Relaxed structures: Ba2Sn

Films of Ba2Sn with (010) faces were cut to different thicknesses. Each has the bulk's composition, and bare surfaces. The in-plane lattice was held at the bulk's, and all atoms relaxed.

Ba2Sn (Pnma), relaxed in PBE (GPAW):
{"group": "Pnma", "cell": {"a": 8.839, "b": 5.685, "c": 10.706}, "sites": [["Ba", "4c", 0.0214, 0.25, 0.3223], ["Ba", "4c", 0.1526, 0.25, 0.9215], ["Sn", "4c", 0.2484, 0.25, 0.604]]}

The (010) surface of Ba2Sn (Pnma), 5.7 Å film, relaxed in PBE (GPAW):
12
Lattice="10.7103 0 0 0 8.8357 0 0 0 15.8468" pbc="T T F"
Ba 4.019 3.623 6.283
Ba 9.37 3.626 6.286
Ba 1.336 8.041 6.283
Ba 6.695 8.044 6.286
Sn 1.34 2.208 7.92
Sn 6.695 2.209 7.927
Sn 4.016 6.626 7.92
Sn 9.371 6.627 7.927
Ba 4.015 0.792 9.561
Ba 9.374 0.795 9.563
Ba 1.34 5.21 9.561
Ba 6.692 5.213 9.563

The (010) surface of Ba2Sn (Pnma), 8.5 Å film, relaxed in PBE (GPAW):
18
Lattice="10.7103 0 0 0 8.8357 0 0 0 18.6936" pbc="T T F"
Ba 4.11 3.274 5.906
Ba 1.245 7.692 5.906
Sn 0.983 2.254 6.596
Sn 4.372 6.672 6.596
Ba 8.763 4.103 6.893
Ba 7.302 8.521 6.893
Ba 3.535 0.303 9.347
Ba 10.076 1.093 9.347
Sn 6.583 2.116 9.347
Ba 1.82 4.721 9.347
Ba 5.989 5.511 9.347
Sn 9.482 6.534 9.347
Ba 8.763 4.103 11.801
Ba 7.302 8.521 11.801
Sn 0.983 2.254 12.097
Sn 4.372 6.672 12.097
Ba 4.11 3.274 12.787
Ba 1.245 7.692 12.787

The (010) surface of Ba2Sn (Pnma), 11.4 Å film, relaxed in PBE (GPAW):
24
Lattice="10.7103 0 0 0 8.8357 0 0 0 21.5404" pbc="T T F"
Ba 4.181 3.183 6.1
Ba 1.174 7.6 6.1
Sn 0.982 2.187 6.797
Ba 8.732 4.075 6.805
Sn 4.373 6.605 6.797
Ba 7.334 8.493 6.805
Sn 6.432 2.222 9.051
Sn 9.633 6.64 9.051
Ba 3.487 0.205 9.233
Ba 1.868 4.623 9.233
Ba 9.852 1.321 9.544
Ba 6.214 5.739 9.544
Ba 4.497 3.096 11.996
Ba 0.859 7.514 11.996
Ba 8.842 4.213 12.307
Ba 7.223 8.631 12.307
Sn 1.077 2.196 12.49
Sn 4.278 6.614 12.49
Ba 3.377 0.343 14.736
Sn 6.337 2.231 14.743
Ba 1.979 4.76 14.736
Sn 9.728 6.649 14.743
Ba 9.536 1.235 15.44
Ba 6.53 5.653 15.44
